Relaxed structures: LaSi2TaO8

The amount of Sb in LaSi2TaO8 was varied, by putting it in place of one Si atom (site 1 of 2) in cells of 36 and 24 atoms. In each cell the atoms and the lattice relaxed.

Sb substituting for Si (site 1 of 2) in LaSi2TaO8 (I-4m2), 16.7% Sb, spin-polarized, relaxed in PBEsol (Quantum ESPRESSO):
{"group": "I-4m2", "cell": {"a": 6.922, "c": 18.411}, "sites": [["La", "2c", 0, 0.5, 0.25], ["La", "4f", 0, 0.5, 0.5777], ["O", "8i", 0, 0.1662, 0.8998], ["O", "8i", 0, 0.1671, 0.5615], ["O", "8i", 0, 0.1691, 0.2271], ["O", "8i", 0, 0.2759, 0.6854], ["O", "8i", 0, 0.3017, 0.3647], ["O", "8i", 0, 0.3035, 0.0312], ["Sb", "2d", 0, 0.5, 0.75], ["Si", "2b", 0, 0, 0.5], ["Si", "4e", 0, 0, 0.1653], ["Si", "4f", 0, 0.5, 0.0844], ["Ta", "2a", 0, 0, 0], ["Ta", "4e", 0, 0, 0.3408]]}

Sb substituting for Si (site 1 of 2) in LaSi2TaO8 (I-4m2), 25% Sb, spin-polarized, relaxed in PBEsol (Quantum ESPRESSO):
{"group": "P-4m2", "cell": {"a": 6.939, "c": 6.197}, "sites": [["La", "1a", 0, 0, 0], ["La", "1c", 0.5, 0.5, 0.5], ["O", "4j", 0, 0.1985, 0.3484], ["O", "4j", 0, 0.3321, 0.9572], ["O", "4k", 0.1677, 0.5, 0.5851], ["O", "4k", 0.2758, 0.5, 0.1984], ["Sb", "1b", 0.5, 0.5, 0], ["Si", "1d", 0, 0, 0.5], ["Si", "2g", 0, 0.5, 0.7737], ["Ta", "2g", 0, 0.5, 0.2845]]}
